Relaxed structures: CdInAlO4

In CdInAlO4, one Al atom in 4 was replaced by Si, Ge or Sn. All runs used one cell of 28 atoms, in which the atoms and the lattice relaxed.

Si substituting for Al in CdInAlO4 (R3m), 1 in 4, relaxed in PBEsol (VASP):
{"group": "R3m", "cell": {"a": 6.629, "c": 27.089}, "sites": [["Al", "9b", 0.1703, 0.3407, 0.0493], ["Cd", "3a", 0, 0, 0.2786], ["Cd", "9b", 0.0032, 0.5016, 0.2772], ["In", "3a", 0, 0, 0.4898], ["In", "9b", 0.1672, 0.3344, 0.8245], ["O", "3a", 0, 0, 0.1981], ["O", "3a", 0, 0, 0.3845], ["O", "3a", 0, 0, 0.6519], ["O", "3a", 0, 0, 0.7833], ["O", "9b", 0.0008, 0.5004, 0.1968], ["O", "9b", 0.0054, 0.5027, 0.7841], ["O", "9b", 0.006, 0.503, 0.6492], ["O", "9b", 0.0254, 0.5127, 0.3846], ["Si", "3a", 0, 0, 0.7165]]}

Ge substituting for Al in CdInAlO4 (R3m), 1 in 4, relaxed in PBEsol (VASP):
{"group": "R3m", "cell": {"a": 6.672, "c": 27.164}, "sites": [["Al", "9b", 0.1695, 0.339, 0.5495], ["Cd", "3a", 0, 0, 0.7786], ["Cd", "9b", 0.1689, 0.3377, 0.1103], ["Ge", "3a", 0, 0, 0.2157], ["In", "3a", 0, 0, 0.9901], ["In", "9b", 0.168, 0.3361, 0.325], ["O", "3a", 0, 0, 0.1478], ["O", "3a", 0, 0, 0.2852], ["O", "3a", 0, 0, 0.6983], ["O", "3a", 0, 0, 0.8848], ["O", "9b", 0.0001, 0.5, 0.6969], ["O", "9b", 0.0019, 0.5009, 0.1489], ["O", "9b", 0.0031, 0.5015, 0.2849], ["O", "9b", 0.0058, 0.5029, 0.8843]]}

Sn substituting for Al in CdInAlO4 (R3m), 1 in 4, relaxed in PBEsol (VASP):
{"group": "R3m", "cell": {"a": 6.733, "c": 27.317}, "sites": [["Al", "9b", 0.168, 0.3361, 0.55], ["Cd", "3a", 0, 0, 0.7787], ["Cd", "9b", 0.1745, 0.349, 0.1096], ["In", "3a", 0, 0, 0.9904], ["In", "9b", 0.1688, 0.3376, 0.3259], ["O", "3a", 0, 0, 0.1402], ["O", "3a", 0, 0, 0.2884], ["O", "3a", 0, 0, 0.6986], ["O", "3a", 0, 0, 0.8854], ["O", "9b", 0.0001, 0.5001, 0.6969], ["O", "9b", 0.0009, 0.5004, 0.2859], ["O", "9b", 0.1681, 0.3361, 0.4823], ["O", "9b", 0.1757, 0.3514, 0.2176], ["Sn", "3a", 0, 0, 0.2138]]}
